Cubic Er3Ni3Sb4 from first principles

The starting structure is that of Pr3Cu3Sb4 (I-43d), with Pr replaced by Er, and Cu replaced by Ni.

VASP relaxed the atoms and the lattice in PBE, with PBE PAW potentials (Ni_pv, Sb, Er_3), a 520 eV cutoff, Gaussian smearing of 0.1 eV and 4×4×4 k-points along the computed cell's own vectors. The spins are collinear and spin–orbit coupling is left out, so no moment has an orbital part. An atom's moment is the part within a sphere round it, so the atoms' moments needn't add up to the cell's.

Computing times, on virtual CPUs of a shared Intel Xeon server
Method | k-points | Work | Runs | Total CPU time
PBE (VASP) | 4×4×4 | 1 cell of 20 atoms, relaxed | 4 | 3.9 h
A total includes any relaxation, mostly from another method's geometry, and further runs for band edges, spin states, other properties or references, whose cells and meshes can differ.

The 4f electrons of Er are frozen in the core, as in Er³⁺, so no computed moment includes theirs. By Hund's rules the free ion has 9 μB, from spin and orbit together, and a crystal's field can lower that. The PBE formation energy is against the pure elements, each relaxed by the same method, and has no fitted corrections. In a test on known compounds, such values lay typically 0.05 eV per atom from measured enthalpies, and over 0.18 in one case of ten. It doesn't show whether the crystal is stable against other compounds.

Net spin moment of the 20-atom cell, without the 4f electrons of Er: PBE gives 0.00 μB
Formation energy: PBE gives −0.786 eV/atom
Volume: PBE gives 21.00 Å³ per atom

In PBE the state given has no atom with a moment of 0.1 μB or more, and no gap or one of under 0.1 eV. Its spins started with sizes of 1.5 μB on Ni. The crystal was first relaxed from a start with parallel spins, and two other patterns of signs were then tried at that geometry. Both ended with much the same moments as the first. An order that wasn't tried may lie lower. The relaxation kept the symmetry of the atoms and their starting spins. Any distortions of under 0.02 Å were then averaged out.

The crystal is cubic (I-43d). Its 20-atom cell in POSCAR format:
Er3Ni3Sb4
1.0
-4.7176 4.7176 4.7176
4.7176 -4.7176 4.7176
4.7176 4.7176 -4.7176
Ni Sb Er
6 8 6
Direct
0.375 0.25 0.625
0.125 0.75 0.875
0.25 0.625 0.375
0.75 0.875 0.125
0.625 0.375 0.25
0.875 0.125 0.75
0.643 0.5 0
0.5 0 0.643
0 0.643 0.5
0.857 0.857 0.857
0.5 0 0.143
0.143 0.5 0
0 0.143 0.5
0.357 0.357 0.357
0.875 0.25 0.125
0.625 0.75 0.375
0.25 0.125 0.875
0.75 0.375 0.625
0.125 0.875 0.25
0.375 0.625 0.75

Spin moments in μB, without the 4f electrons of Er, in the same order of atoms:
PBE: 0.00 0.00 0.00 0.00 0.00 0.00 0.00 0.00 0.00 0.00 0.00 0.00 0.00 0.00 0.00 0.00 0.00 0.00 0.00 0.00